Relaxed structures: AsSbSTe2

One point defect at a time was put into a sheet of strained AsSbSTe2: Sb vacancy; Sb-on-Te antisite (3-fold site). The perfect cell has 35 atoms. Its lattice was held, and the atoms relaxed.

A sheet of AsSbSTe2, under +1.6% of biaxial strain in its plane, relaxed in LDA (VASP):
35
Lattice="8.0738 6.9921 0 -10.0922 3.496 0 0 0 19.6334" pbc="T T F"
Te -4.037 2.331 6.563
Te 0 2.331 6.563
Te -6.055 5.827 6.563
Te -2.018 5.827 6.563
Te 2.018 5.827 6.563
Te 6.055 5.827 6.563
Te 0 9.323 6.563
As -2.018 1.165 8.138
As -8.074 4.661 8.138
As -4.037 4.661 8.138
As 0 4.661 8.138
As 4.037 4.661 8.138
As -2.018 8.157 8.138
As 2.018 8.157 8.138
Te 0 0 9.944
Te -6.055 3.496 9.944
Te -2.018 3.496 9.944
Te 2.018 3.496 9.944
Te -4.037 6.992 9.944
Te 0 6.992 9.944
Te 4.037 6.992 9.944
Sb -4.037 2.331 12.017
Sb 0 2.331 12.017
Sb -6.055 5.827 12.017
Sb -2.018 5.827 12.017
Sb 2.018 5.827 12.017
Sb 6.055 5.827 12.017
Sb 0 9.323 12.017
S -2.018 1.165 13.308
S -8.074 4.661 13.308
S -4.037 4.661 13.308
S 0 4.661 13.308
S 4.037 4.661 13.308
S -2.018 8.157 13.308
S 2.018 8.157 13.308

A neutral Sb vacancy in a sheet of AsSbSTe2, under +1.6% of biaxial strain in its plane, 35-atom cell, relaxed in LDA (VASP):
34
Lattice="8.0738 6.9921 0 -10.0922 3.496 0 0 0 19.6334" pbc="T T F"
Te -3.996 2.32 6.541
Te 1.989 5.797 6.541
Te -0.011 9.364 6.541
Te 0 2.331 6.573
Te -6.054 5.82 6.598
Te -2.013 5.832 6.598
Te 6.048 5.829 6.598
As 2.018 8.157 8.046
As -2.023 1.171 8.125
As -8.077 4.655 8.125
As 0.007 4.662 8.125
As 3.864 4.484 8.209
As -3.797 4.6 8.209
As -2.085 8.396 8.209
Te -4.037 6.992 9.816
Te -0.033 0.109 9.935
Te 1.941 3.413 9.935
Te -6.036 3.459 9.904
Te -1.908 3.47 9.935
Te 0.022 7.028 9.904
Te 3.995 6.994 9.904
Sb -3.938 2.078 11.983
Sb 5.952 5.704 12.04
Sb -5.897 5.799 12.04
Sb 1.75 5.868 11.983
Sb -2.073 5.978 12.04
Sb 0.17 9.535 11.983
S 2.018 8.157 13.232
S 4.1 4.483 13.32
S -3.914 4.805 13.32
S -2.204 8.192 13.32
S -7.559 4.58 13.384
S -0.187 5.148 13.384
S 5.728 7.753 13.384

A neutral Sb-on-Te antisite (3-fold site) in a sheet of AsSbSTe2, under +1.6% of biaxial strain in its plane, 35-atom cell, relaxed in LDA (VASP):
35
Lattice="8.0738 6.9921 0 -10.0922 3.496 0 0 0 19.6334" pbc="T T F"
Sb 0 2.331 6.406
Te -2.057 5.785 6.548
Te 6.11 5.814 6.548
Te -6.072 5.881 6.548
Te -4.037 2.282 6.588
Te 1.977 5.852 6.588
Te 0.042 9.347 6.588
As -1.936 1.202 7.983
As -0.01 4.572 7.983
As -8.147 4.715 7.983
As 4.021 4.614 8.18
As -3.988 4.671 8.18
As -2.051 8.195 8.18
As 2.018 8.157 8.196
Te -10.052 3.485 9.896
Te -2.048 3.467 9.896
Te 2.008 3.536 9.896
Te -4.037 6.992 9.878
Te -6.052 3.516 10.054
Te -0.019 6.985 10.054
Te 4.052 6.979 10.054
Sb -4.139 2.416 11.977
Sb -2.064 5.713 12.042
Sb 6.177 5.844 12.042
Sb -6.131 5.924 12.042
Sb 2.144 5.872 11.977
Sb -0.023 9.192 11.977
Sb 0 2.331 12.077
S -4.192 4.694 13.335
S 4.143 4.779 13.335
S -1.969 8.006 13.335
S 2.018 8.157 13.294
S -1.747 1.025 13.375
S -0.257 4.497 13.375
S -8.088 4.966 13.375
